Relaxed structures: Mg3ZnO4

One point defect at a time was put into Mg3ZnO4: O vacancy; Zn-on-Mg antisite; Zn vacancy. The perfect cell has 32 atoms. Its lattice was held, and the atoms relaxed.

Mg3ZnO4 (P-43m), relaxed in SOGGA11 (VASP):
{"group": "P-43m", "cell": {"a": 4.613}, "sites": [["Mg", "3c", 0, 0.5, 0.5], ["O", "4e", 0.2536, 0.2536, 0.7464], ["Zn", "1a", 0, 0, 0]]}

Mg3ZnO4 (P-43m), relaxed in LDA (SIESTA):
{"group": "P-43m", "cell": {"a": 4.541}, "sites": [["Mg", "3c", 0, 0.5, 0.5], ["O", "4e", 0.2504, 0.2504, 0.7496], ["Zn", "1a", 0, 0, 0]]}

A neutral O vacancy in Mg3ZnO4 (P-43m), 32-atom cell, relaxed in r2SCAN (VASP):
{"group": "R3m", "cell": {"a": 12.887, "c": 7.891}, "sites": [["Mg", "9b", 0.0851, 0.1702, 0.1697], ["Mg", "9b", 0.1654, 0.0827, 0.8321], ["Mg", "18c", 0.0006, 0.249, 0.5015], ["O", "9b", 0.0822, 0.1644, 0.9216], ["O", "9b", 0.1656, 0.0828, 0.583], ["O", "9b", 0.1672, 0.3345, 0.582], ["O", "18c", 0.0015, 0.2518, 0.2518], ["Zn", "3a", 0, 0, 0.4649], ["Zn", "9b", 0.0003, 0.5002, 0.5007]]}

A neutral O vacancy in Mg3ZnO4 (P-43m), 32-atom cell, relaxed in PBEsol (VASP):
{"group": "R3m", "cell": {"a": 12.909, "c": 7.905}, "sites": [["Mg", "9b", 0.0848, 0.1696, 0.1694], ["Mg", "9b", 0.1655, 0.0828, 0.8324], ["Mg", "18c", 0.0005, 0.249, 0.5013], ["O", "9b", 0.0825, 0.1649, 0.921], ["O", "9b", 0.1652, 0.0826, 0.5829], ["O", "9b", 0.1672, 0.3344, 0.5825], ["O", "18c", 0.0012, 0.2515, 0.2515], ["Zn", "3a", 0, 0, 0.4688], ["Zn", "9b", 0.0001, 0.5, 0.5005]]}

A neutral O vacancy in Mg3ZnO4 (P-43m), 32-atom cell, relaxed in SOGGA11 (VASP):
{"group": "R3m", "cell": {"a": 13.048, "c": 7.99}, "sites": [["Mg", "9b", 0.0861, 0.1723, 0.1686], ["Mg", "9b", 0.1659, 0.0829, 0.8331], ["Mg", "18c", 0.0008, 0.2481, 0.5011], ["O", "9b", 0.0819, 0.1638, 0.9218], ["O", "9b", 0.1661, 0.0831, 0.5846], ["O", "9b", 0.1671, 0.3342, 0.5812], ["O", "18c", 0.0027, 0.2531, 0.2519], ["Zn", "3a", 0, 0, 0.4634], ["Zn", "9b", 0.167, 0.334, 0.8341]]}

A neutral O vacancy in Mg3ZnO4 (P-43m), 32-atom cell, relaxed in LDA (SIESTA):
{"group": "R3m", "cell": {"a": 12.845, "c": 7.866}, "sites": [["Mg", "9b", 0.0836, 0.1672, 0.1706], ["Mg", "9b", 0.1655, 0.0827, 0.8321], ["Mg", "18c", 0.0002, 0.2491, 0.5013], ["O", "9b", 0.0828, 0.1657, 0.9208], ["O", "9b", 0.1637, 0.0819, 0.5816], ["O", "9b", 0.1671, 0.3343, 0.5836], ["O", "18c", 0.0003, 0.2506, 0.2511], ["Zn", "3a", 0, 0, 0.4682], ["Zn", "9b", 0.0004, 0.5002, 0.5008]]}

A neutral Zn-on-Mg antisite in Mg3ZnO4 (P-43m), 32-atom cell, relaxed in r2SCAN (VASP):
{"group": "I-42m", "cell": {"a": 9.112, "c": 9.112}, "sites": [["Mg", "2a", 0, 0, 0], ["Mg", "4c", 0, 0.5, 0], ["Mg", "16j", 0.0009, 0.2498, 0.2509], ["O", "8i", 0.1235, 0.1235, 0.1265], ["O", "8i", 0.1256, 0.1256, 0.6262], ["O", "16j", 0.1231, 0.3757, 0.8736], ["Zn", "2b", 0, 0, 0.5], ["Zn", "8i", 0.2488, 0.2488, 0.9987]]}

A neutral Zn-on-Mg antisite in Mg3ZnO4 (P-43m), 32-atom cell, relaxed in PBEsol (VASP):
{"group": "I-42m", "cell": {"a": 9.128, "c": 9.128}, "sites": [["Mg", "2a", 0, 0, 0], ["Mg", "4c", 0, 0.5, 0], ["Mg", "16j", 0.001, 0.2497, 0.2511], ["O", "8i", 0.1238, 0.1238, 0.1263], ["O", "8i", 0.1255, 0.1255, 0.6254], ["O", "16j", 0.1232, 0.3752, 0.8738], ["Zn", "2b", 0, 0, 0.5], ["Zn", "8i", 0.2489, 0.2489, 0.9988]]}

A neutral Zn-on-Mg antisite in Mg3ZnO4 (P-43m), 32-atom cell, relaxed in SOGGA11 (VASP):
{"group": "I-42m", "cell": {"a": 9.226, "c": 9.226}, "sites": [["Mg", "2a", 0, 0, 0], ["Mg", "4c", 0, 0.5, 0], ["Mg", "16j", 0.0017, 0.2497, 0.2507], ["O", "8i", 0.1233, 0.1233, 0.1265], ["O", "8i", 0.1256, 0.1256, 0.6278], ["O", "16j", 0.1221, 0.3763, 0.8727], ["Zn", "2b", 0, 0, 0.5], ["Zn", "8i", 0.2493, 0.2493, 0.9973]]}

A neutral Zn-on-Mg antisite in Mg3ZnO4 (P-43m), 32-atom cell, relaxed in LDA (SIESTA):
{"group": "I-42m", "cell": {"a": 9.083, "c": 9.083}, "sites": [["Mg", "2a", 0, 0, 0], ["Mg", "4c", 0, 0.5, 0], ["Mg", "16j", 0.0009, 0.2494, 0.2516], ["O", "8i", 0.1245, 0.1245, 0.1258], ["O", "8i", 0.1253, 0.1253, 0.6236], ["O", "16j", 0.1238, 0.3743, 0.8743], ["Zn", "2b", 0, 0, 0.5], ["Zn", "8i", 0.2489, 0.2489, 0.9989]]}

A neutral Zn vacancy in Mg3ZnO4 (P-43m), 32-atom cell, spin-polarized, relaxed in r2SCAN (VASP):
{"group": "I-43m", "cell": {"a": 9.112}, "sites": [["Mg", "24g", 0.0032, 0.2516, 0.7484], ["O", "8c", 0.1429, 0.1429, 0.1429], ["O", "24g", 0.1248, 0.3747, 0.3747], ["Zn", "6b", 0, 0, 0.5]]}

A neutral Zn vacancy in Mg3ZnO4 (P-43m), 32-atom cell, spin-polarized, relaxed in PBEsol (VASP):
{"group": "I-43m", "cell": {"a": 9.128}, "sites": [["Mg", "24g", 0.0028, 0.2518, 0.7482], ["O", "8c", 0.1446, 0.1446, 0.1446], ["O", "24g", 0.1245, 0.1245, 0.6246], ["Zn", "6b", 0, 0, 0.5]]}

A neutral Zn vacancy in Mg3ZnO4 (P-43m), 32-atom cell, spin-polarized, relaxed in SOGGA11 (VASP):
{"group": "I-43m", "cell": {"a": 9.226}, "sites": [["Mg", "24g", 0.0003, 0.2534, 0.7466], ["O", "8c", 0.1455, 0.1455, 0.1455], ["O", "24g", 0.1243, 0.1243, 0.6274], ["Zn", "6b", 0, 0, 0.5]]}

A neutral Zn vacancy in Mg3ZnO4 (P-43m), 32-atom cell, spin-polarized, relaxed in LDA (SIESTA):
{"group": "I-43m", "cell": {"a": 9.083}, "sites": [["Mg", "24g", 0.0034, 0.2518, 0.7482], ["O", "8c", 0.1436, 0.1436, 0.1436], ["O", "24g", 0.1236, 0.3759, 0.3759], ["Zn", "6b", 0, 0, 0.5]]}
